Relaxed structures: Mo3Ru

In Mo3Ru, one Ru atom in 8 was replaced by Cu or Ag. All runs used one cell of 32 atoms, in which the atoms and the lattice relaxed.

Mo3Ru (Pm-3n), relaxed in r2SCAN+SOC:
{"group": "Pm-3n", "cell": {"a": 4.958}, "sites": [["Mo", "6c", 0, 0.5, 0.25], ["Ru", "2a", 0, 0, 0]]}

Cu substituting for Ru in Mo3Ru (Pm-3n), 1 in 8, relaxed in r2SCAN:
{"group": "Im-3", "cell": {"a": 9.898}, "sites": [["Cu", "2a", 0, 0, 0], ["Mo", "24g", 0, 0.2468, 0.1252], ["Mo", "24g", 0, 0.25, 0.3752], ["Ru", "6b", 0, 0, 0.5], ["Ru", "8c", 0.25, 0.25, 0.25]]}

Cu substituting for Ru in Mo3Ru (Pm-3n), 1 in 8, relaxed in PBEsol:
{"group": "Im-3", "cell": {"a": 9.841}, "sites": [["Cu", "2a", 0, 0, 0], ["Mo", "24g", 0, 0.2472, 0.1251], ["Mo", "24g", 0, 0.2501, 0.375], ["Ru", "6b", 0, 0, 0.5], ["Ru", "8c", 0.25, 0.25, 0.25]]}

Cu substituting for Ru in Mo3Ru (Pm-3n), 1 in 8, relaxed in r2SCAN+SOC:
{"group": "Im-3", "cell": {"a": 9.899}, "sites": [["Cu", "2a", 0, 0, 0], ["Mo", "24g", 0, 0.2468, 0.1252], ["Mo", "24g", 0, 0.25, 0.3752], ["Ru", "6b", 0, 0, 0.5], ["Ru", "8c", 0.25, 0.25, 0.25]]}

Ag substituting for Ru in Mo3Ru (Pm-3n), 1 in 8, relaxed in r2SCAN:
{"group": "Im-3", "cell": {"a": 9.931}, "sites": [["Ag", "2a", 0, 0, 0], ["Mo", "24g", 0, 0.2493, 0.3753], ["Mo", "24g", 0, 0.2537, 0.1265], ["Ru", "6b", 0, 0, 0.5], ["Ru", "8c", 0.25, 0.25, 0.25]]}

Ag substituting for Ru in Mo3Ru (Pm-3n), 1 in 8, relaxed in PBEsol:
{"group": "Im-3", "cell": {"a": 9.873}, "sites": [["Ag", "2a", 0, 0, 0], ["Mo", "24g", 0, 0.2494, 0.3752], ["Mo", "24g", 0, 0.2536, 0.1263], ["Ru", "6b", 0, 0, 0.5], ["Ru", "8c", 0.25, 0.25, 0.25]]}

Ag substituting for Ru in Mo3Ru (Pm-3n), 1 in 8, relaxed in r2SCAN+SOC:
{"group": "Im-3", "cell": {"a": 9.932}, "sites": [["Ag", "2a", 0, 0, 0], ["Mo", "24g", 0, 0.2492, 0.3753], ["Mo", "24g", 0, 0.2538, 0.1265], ["Ru", "6b", 0, 0, 0.5], ["Ru", "8c", 0.25, 0.25, 0.25]]}
